Relaxed structures: ZnSeF

Biaxial strain was applied to ZnSeF in the (001) plane. Positive strain is tensile. Indices refer to the conventional cell of the ordered crystal (C2). The atoms and the rest of the lattice relaxed, so that the only stress is the imposed one.

ZnSeF (C2), relaxed in r2SCAN+D3(BJ)-ATM:
{"group": "C2", "cell": {"a": 8.427, "b": 6.277, "c": 5.902, "beta": 129.12}, "sites": [["F", "2a", 0, 0.1249, 0], ["F", "2b", 0, 0.1495, 0.5], ["Se", "4c", 0.0205, 0.6326, 0.316], ["Zn", "4c", 0.1338, 0.9978, 0.3771]]}

ZnSeF (C2), +0.8% biaxial strain in the (001) plane, relaxed in HSE06:
{"group": "C2", "cell": {"a": 8.561, "b": 6.611, "c": 6.077, "beta": 126.21}, "sites": [["F", "2a", 0, 0.0944, 0], ["F", "2b", 0, 0.1396, 0.5], ["Se", "4c", 0.0406, 0.6469, 0.3431], ["Zn", "4c", 0.1334, 0.0037, 0.3716]]}

ZnSeF (C2), +0.8% biaxial strain in the (001) plane, relaxed in PBEsol:
{"group": "C2", "cell": {"a": 8.504, "b": 6.404, "c": 5.791, "beta": 126.5}, "sites": [["F", "2a", 0, 0.1177, 0], ["F", "2b", 0, 0.1471, 0.5], ["Se", "4c", 0.0352, 0.6375, 0.3262], ["Zn", "4c", 0.1373, 0.9977, 0.378]]}

ZnSeF (C2), +0.8% biaxial strain in the (001) plane, relaxed in r2SCAN:
{"group": "C2", "cell": {"a": 8.517, "b": 6.412, "c": 5.926, "beta": 127.99}, "sites": [["F", "2a", 0, 0.1143, 0], ["F", "2b", 0, 0.1449, 0.5], ["Se", "4c", 0.0293, 0.6384, 0.3257], ["Zn", "4c", 0.1349, 0.9996, 0.3771]]}

ZnSeF (C2), +0.8% biaxial strain in the (001) plane, relaxed in r2SCAN+D3(BJ)-ATM:
{"group": "C2", "cell": {"a": 8.492, "b": 6.327, "c": 5.885, "beta": 129.14}, "sites": [["F", "2a", 0, 0.1231, 0], ["F", "2b", 0, 0.1472, 0.5], ["Se", "4c", 0.0224, 0.6345, 0.3174], ["Zn", "4c", 0.1349, 0.9979, 0.3793]]}

ZnSeF (C2), +1.6% biaxial strain in the (001) plane, relaxed in HSE06:
{"group": "C2", "cell": {"a": 8.629, "b": 6.663, "c": 6.069, "beta": 126.37}, "sites": [["F", "2a", 0, 0.0926, 0], ["F", "2b", 0, 0.1369, 0.5], ["Se", "4c", 0.0418, 0.649, 0.3445], ["Zn", "4c", 0.1345, 0.0038, 0.3735]]}

ZnSeF (C2), +1.6% biaxial strain in the (001) plane, relaxed in PBEsol:
{"group": "C2", "cell": {"a": 8.571, "b": 6.455, "c": 5.776, "beta": 126.66}, "sites": [["F", "2a", 0, 0.1161, 0], ["F", "2b", 0, 0.1443, 0.5], ["Se", "4c", 0.0364, 0.6397, 0.3272], ["Zn", "4c", 0.1384, 0.9977, 0.3802]]}

ZnSeF (C2), +1.6% biaxial strain in the (001) plane, relaxed in r2SCAN:
{"group": "C2", "cell": {"a": 8.584, "b": 6.463, "c": 5.914, "beta": 128.09}, "sites": [["F", "2a", 0, 0.1126, 0], ["F", "2b", 0, 0.1423, 0.5], ["Se", "4c", 0.0308, 0.6405, 0.327], ["Zn", "4c", 0.136, 0.9997, 0.3792]]}

ZnSeF (C2), +1.6% biaxial strain in the (001) plane, relaxed in r2SCAN+D3(BJ)-ATM:
{"group": "C2", "cell": {"a": 8.558, "b": 6.377, "c": 5.867, "beta": 129.17}, "sites": [["F", "2a", 0, 0.1215, 0], ["F", "2b", 0, 0.1448, 0.5], ["Se", "4c", 0.0242, 0.6365, 0.3188], ["Zn", "4c", 0.1361, 0.9979, 0.3814]]}

ZnSeF (C2), +2.4% biaxial strain in the (001) plane, relaxed in HSE06:
{"group": "C2", "cell": {"a": 8.697, "b": 6.716, "c": 6.063, "beta": 126.56}, "sites": [["F", "2a", 0, 0.0909, 0], ["F", "2b", 0, 0.1342, 0.5], ["Se", "4c", 0.0428, 0.6511, 0.3458], ["Zn", "4c", 0.1354, 0.0039, 0.3754]]}

ZnSeF (C2), +2.4% biaxial strain in the (001) plane, relaxed in PBEsol:
{"group": "C2", "cell": {"a": 8.639, "b": 6.506, "c": 5.762, "beta": 126.85}, "sites": [["F", "2a", 0, 0.1146, 0], ["F", "2b", 0, 0.1414, 0.5], ["Se", "4c", 0.0375, 0.6419, 0.3281], ["Zn", "4c", 0.1394, 0.9977, 0.3824]]}

ZnSeF (C2), +2.4% biaxial strain in the (001) plane, relaxed in r2SCAN:
{"group": "C2", "cell": {"a": 8.651, "b": 6.514, "c": 5.901, "beta": 128.19}, "sites": [["F", "2a", 0, 0.111, 0], ["F", "2b", 0, 0.1397, 0.5], ["Se", "4c", 0.0323, 0.6425, 0.3283], ["Zn", "4c", 0.1371, 0.9997, 0.3813]]}

ZnSeF (C2), +2.4% biaxial strain in the (001) plane, relaxed in r2SCAN+D3(BJ)-ATM:
{"group": "C2", "cell": {"a": 8.624, "b": 6.427, "c": 5.851, "beta": 129.22}, "sites": [["F", "2a", 0, 0.1199, 0], ["F", "2b", 0, 0.1423, 0.5], ["Se", "4c", 0.026, 0.6385, 0.3202], ["Zn", "4c", 0.1372, 0.998, 0.3835]]}

ZnSeF (C2), +2.4% biaxial strain in the (001) plane, other dimensions held, relaxed in HSE06:
{"group": "C2", "cell": {"a": 8.698, "b": 6.716, "c": 6.134, "beta": 126.7}, "sites": [["F", "2a", 0, 0.0878, 0], ["F", "2b", 0, 0.1342, 0.5], ["Se", "4c", 0.0434, 0.6517, 0.3485], ["Zn", "4c", 0.1339, 0.0049, 0.3734]]}

ZnSeF (C2), +2.4% biaxial strain in the (001) plane, other dimensions held, relaxed in PBEsol:
{"group": "C2", "cell": {"a": 8.638, "b": 6.506, "c": 5.853, "beta": 126.99}, "sites": [["F", "2a", 0, 0.1107, 0], ["F", "2b", 0, 0.1415, 0.5], ["Se", "4c", 0.0379, 0.6425, 0.3318], ["Zn", "4c", 0.1378, 0.999, 0.3802]]}

ZnSeF (C2), +2.4% biaxial strain in the (001) plane, other dimensions held, relaxed in r2SCAN:
{"group": "C2", "cell": {"a": 8.653, "b": 6.514, "c": 5.989, "beta": 128.52}, "sites": [["F", "2a", 0, 0.1074, 0], ["F", "2b", 0, 0.1397, 0.5], ["Se", "4c", 0.0321, 0.6432, 0.3309], ["Zn", "4c", 0.1353, 0.0009, 0.3794]]}

ZnSeF (C2), +2.4% biaxial strain in the (001) plane, other dimensions held, relaxed in r2SCAN+D3(BJ)-ATM:
{"group": "C2", "cell": {"a": 8.629, "b": 6.427, "c": 5.953, "beta": 129.73}, "sites": [["F", "2a", 0, 0.1161, 0], ["F", "2b", 0, 0.1421, 0.5], ["Se", "4c", 0.0249, 0.6393, 0.3225], ["Zn", "4c", 0.1353, 0.9992, 0.3816]]}
